Relaxed structures: GeSi2N4

One point defect at a time was put into GeSi2N4: Si vacancy; N interstitial; Si interstitial. The perfect cell has 28 atoms. Its lattice was held, and the atoms relaxed.

A neutral N interstitial in GeSi2N4 (I-42d), 28-atom cell, spin-polarized, relaxed in PBE (VASP):
29
Lattice="0 6.5845 0 6.5845 0 0 0 0 -6.6798" pbc="T T T"
N 1.39 3.115 -6.145
N 4.951 3.508 -6.073
Si 2.351 1.704 -5.988
Si 3.996 4.979 -5.903
N 1.426 0.265 -5.675
N 5.077 6.332 -5.655
Ge 6.495 3.286 -5.051
N 3.057 2.119 -4.462
N 3.012 4.967 -4.44
Si 1.561 5.885 -4.222
Si 5.139 0.499 -4.099
N 6.355 1.758 -3.978
N 0.213 4.775 -3.966
N 3.677 1.24 -3.698
Ge 3.155 3.536 -3.292
N 1.635 0.205 -2.721
N 4.937 6.197 -2.634
Si 0.722 1.684 -2.513
Si 5.861 4.808 -2.474
N 4.747 3.486 -2.313
N 1.711 3.109 -2.231
Ge 3.307 0.088 -1.827
N 6.281 1.544 -1.094
N 0.197 5.043 -1.04
Si 4.85 2.522 -0.857
Si 1.62 4.128 -0.825
N 3.027 5.135 -0.663
N 3.46 1.509 -0.622
Ge 6.524 0.008 -0.087

A neutral Si interstitial in GeSi2N4 (I-42d), 28-atom cell, relaxed in PBE (VASP):
29
Lattice="0 6.5845 0 6.5845 0 0 0 0 -6.6798" pbc="T T T"
Ge 6.566 6.516 -6.671
Si 2.642 1.637 -5.952
N 1.798 3.143 -6.049
N 4.876 3.383 -6.02
Si 3.944 4.89 -5.877
N 1.463 0.416 -5.749
N 5.101 6.137 -5.669
Ge 6.35 2.897 -4.932
N 3.575 1.348 -4.468
N 2.875 5.163 -4.519
Si 4.938 0.366 -4.175
Si 1.646 3.918 -4.175
Si 1.646 6.345 -4.175
N 6.302 1.348 -3.881
N 0.417 5.163 -3.831
Ge 3.526 2.897 -3.418
N 4.776 6.137 -2.681
N 1.829 0.416 -2.601
Si 5.932 4.89 -2.473
Si 0.65 1.637 -2.398
N 1.494 3.143 -2.301
N 5.001 3.383 -2.329
Ge 3.311 6.516 -1.679
N 6.312 1.469 -0.958
N 0.227 5.018 -0.986
Si 4.938 2.481 -0.835
Si 1.646 4.051 -0.835
N 3.565 1.469 -0.712
N 3.065 5.018 -0.684
